Relaxed structures: Li2SrSnS4

Hydrostatic pressure was applied to Li2SrSnS4. The atoms and the lattice relaxed at each pressure.

Li2SrSnS4 (I-42m), relaxed in optB88-vdW (CP2K):
{"group": "I-42m", "cell": {"a": 6.699, "c": 8.027}, "sites": [["Li", "4d", 0, 0.5, 0.25], ["S", "8i", 0.2094, 0.2094, 0.8263], ["Sn", "2a", 0, 0, 0], ["Sr", "2b", 0, 0, 0.5]]}

Li2SrSnS4 (I-42m), at 1 GPa, relaxed in PBEsol (our DFT code):
{"group": "I-42m", "cell": {"a": 6.615, "c": 7.727}, "sites": [["Li", "4d", 0, 0.5, 0.25], ["S", "8i", 0.2096, 0.2096, 0.8228], ["Sn", "2a", 0, 0, 0], ["Sr", "2b", 0, 0, 0.5]]}

Li2SrSnS4 (I-42m), at 1 GPa, relaxed in r2SCAN (our DFT code):
{"group": "I-42m", "cell": {"a": 6.658, "c": 7.901}, "sites": [["Li", "4d", 0, 0.5, 0.25], ["S", "8i", 0.2081, 0.2081, 0.8272], ["Sn", "2a", 0, 0, 0], ["Sr", "2b", 0, 0, 0.5]]}

Li2SrSnS4 (I-42m), at 1 GPa, relaxed in optB88-vdW (CP2K):
{"group": "I-42m", "cell": {"a": 6.664, "c": 7.92}, "sites": [["Li", "4d", 0, 0.5, 0.25], ["S", "8i", 0.2101, 0.2101, 0.8249], ["Sn", "2a", 0, 0, 0], ["Sr", "2b", 0, 0, 0.5]]}

Li2SrSnS4 (I-42m), at 2 GPa, relaxed in PBEsol (our DFT code):
{"group": "I-42m", "cell": {"a": 6.583, "c": 7.639}, "sites": [["Li", "4d", 0, 0.5, 0.25], ["S", "8i", 0.2105, 0.2105, 0.8217], ["Sn", "2a", 0, 0, 0], ["Sr", "2b", 0, 0, 0.5]]}

Li2SrSnS4 (I-42m), at 2 GPa, relaxed in r2SCAN (our DFT code):
{"group": "I-42m", "cell": {"a": 6.626, "c": 7.808}, "sites": [["Li", "4d", 0, 0.5, 0.25], ["S", "8i", 0.2089, 0.2089, 0.8259], ["Sn", "2a", 0, 0, 0], ["Sr", "2b", 0, 0, 0.5]]}

Li2SrSnS4 (I-42m), at 2 GPa, relaxed in optB88-vdW (CP2K):
{"group": "I-42m", "cell": {"a": 6.632, "c": 7.826}, "sites": [["Li", "4d", 0, 0.5, 0.25], ["S", "8i", 0.2108, 0.2108, 0.8237], ["Sn", "2a", 0, 0, 0], ["Sr", "2b", 0, 0, 0.5]]}

Li2SrSnS4 (I-42m), at 3 GPa, relaxed in PBEsol (our DFT code):
{"group": "I-42m", "cell": {"a": 6.552, "c": 7.561}, "sites": [["Li", "4d", 0, 0.5, 0.25], ["S", "8i", 0.2113, 0.2113, 0.8207], ["Sn", "2a", 0, 0, 0], ["Sr", "2b", 0, 0, 0.5]]}

Li2SrSnS4 (I-42m), at 3 GPa, relaxed in r2SCAN (our DFT code):
{"group": "I-42m", "cell": {"a": 6.596, "c": 7.725}, "sites": [["Li", "4d", 0, 0.5, 0.25], ["S", "8i", 0.2096, 0.2096, 0.8249], ["Sn", "2a", 0, 0, 0], ["Sr", "2b", 0, 0, 0.5]]}

Li2SrSnS4 (I-42m), at 3 GPa, relaxed in optB88-vdW (CP2K):
{"group": "I-42m", "cell": {"a": 6.602, "c": 7.743}, "sites": [["Li", "4d", 0, 0.5, 0.25], ["S", "8i", 0.2115, 0.2115, 0.8226], ["Sn", "2a", 0, 0, 0], ["Sr", "2b", 0, 0, 0.5]]}
